Relaxed structures: Ag2CuAl2

Films of Ag2CuAl2 with (010) faces were cut to different thicknesses. Each has the bulk's composition, and bare surfaces. Indices refer to the conventional cell of the ordered crystal (Immm). The in-plane lattice was held at the bulk's, and all atoms relaxed.

Ag2CuAl2 (Immm), relaxed in PBEsol (SIESTA):
{"group": "Immm", "cell": {"a": 2.927, "b": 3.857, "c": 13.5}, "sites": [["Ag", "4i", 0, 0, 0.3984], ["Al", "4i", 0, 0, 0.193], ["Cu", "2a", 0, 0, 0]]}

The (010) surface of Ag2CuAl2 (Immm), 3.9 Å film, relaxed in PBE (VASP):
10
Lattice="13.5916 0 0 0 2.9806 0 0 0 14.9621" pbc="T T F"
Ag 1.458 1.49 6.319
Ag 12.133 1.49 6.319
Al 4.259 1.49 6.647
Al 9.332 1.49 6.647
Cu 6.796 1.49 6.87
Cu 0 0 8.092
Al 2.537 0 8.315
Al 11.055 0 8.315
Ag 5.338 0 8.644
Ag 8.254 0 8.644

The (010) surface of Ag2CuAl2 (Immm), 3.9 Å film, relaxed in PBEsol (SIESTA):
10
Lattice="13.4995 0 0 0 2.9268 0 0 0 14.9621" pbc="T T F"
Ag 1.428 1.463 6.372
Ag 12.072 1.463 6.372
Al 4.202 1.463 6.592
Al 9.297 1.463 6.592
Cu 6.75 1.463 6.843
Cu 0 0 8.119
Al 2.547 0 8.37
Al 10.952 0 8.37
Ag 5.322 0 8.59
Ag 8.177 0 8.59

The (010) surface of Ag2CuAl2 (Immm), 5.9 Å film, relaxed in PBE (VASP):
15
Lattice="13.5916 0 0 0 2.9806 0 0 0 16.9241" pbc="T T F"
Al 4.204 1.49 6.449
Al 9.387 1.49 6.449
Ag 1.433 1.49 6.592
Cu 6.796 1.49 6.599
Ag 12.158 1.49 6.592
Cu 0 0 8.462
Al 2.664 0 8.462
Ag 5.394 0 8.462
Ag 8.198 0 8.462
Al 10.928 0 8.462
Ag 1.433 1.49 10.332
Cu 6.796 1.49 10.325
Ag 12.158 1.49 10.332
Al 4.204 1.49 10.475
Al 9.387 1.49 10.475

The (010) surface of Ag2CuAl2 (Immm), 5.9 Å film, relaxed in PBEsol (SIESTA):
15
Lattice="13.4995 0 0 0 2.9268 0 0 0 16.9241" pbc="T T F"
Al 4.166 1.463 6.451
Al 9.334 1.463 6.451
Ag 1.398 1.463 6.623
Ag 12.101 1.463 6.623
Cu 6.75 1.463 6.655
Cu 0 0 8.462
Al 2.661 0 8.462
Ag 5.366 0 8.462
Ag 8.134 0 8.462
Al 10.839 0 8.462
Ag 1.398 1.463 10.301
Cu 6.75 1.463 10.269
Ag 12.101 1.463 10.301
Al 4.166 1.463 10.473
Al 9.334 1.463 10.473

The (010) surface of Ag2CuAl2 (Immm), 7.8 Å film, relaxed in PBE (VASP):
20
Lattice="13.5916 0 0 0 2.9806 0 0 0 18.8862" pbc="T T F"
Ag 1.439 1.49 6.473
Al 4.263 1.49 6.52
Al 9.328 1.49 6.52
Ag 12.153 1.49 6.473
Cu 6.796 1.49 6.813
Cu 0 0 8.291
Al 2.674 0 8.35
Al 10.918 0 8.35
Ag 5.386 0 8.659
Ag 8.205 0 8.659
Ag 1.409 1.49 10.227
Ag 12.182 1.49 10.227
Al 4.122 1.49 10.536
Al 9.469 1.49 10.536
Cu 6.796 1.49 10.595
Cu 0 0 12.073
Al 2.533 0 12.366
Ag 5.357 0 12.413
Ag 8.235 0 12.413
Al 11.059 0 12.366

The (010) surface of Ag2CuAl2 (Immm), 7.8 Å film, relaxed in PBEsol (SIESTA):
20
Lattice="13.4995 0 0 0 2.9268 0 0 0 18.8862" pbc="T T F"
Ag 1.401 1.463 6.546
Al 4.22 1.463 6.522
Al 9.28 1.463 6.522
Ag 12.098 1.463 6.546
Cu 6.75 1.463 6.853
Cu 0 0 8.358
Al 2.66 0 8.389
Al 10.84 0 8.389
Ag 5.365 0 8.646
Ag 8.135 0 8.646
Ag 1.385 1.463 10.24
Ag 12.115 1.463 10.24
Al 4.09 1.463 10.497
Cu 6.75 1.463 10.528
Al 9.41 1.463 10.497
Cu 0 0 12.033
Ag 5.348 0 12.34
Ag 8.151 0 12.34
Al 2.53 0 12.364
Al 10.97 0 12.364
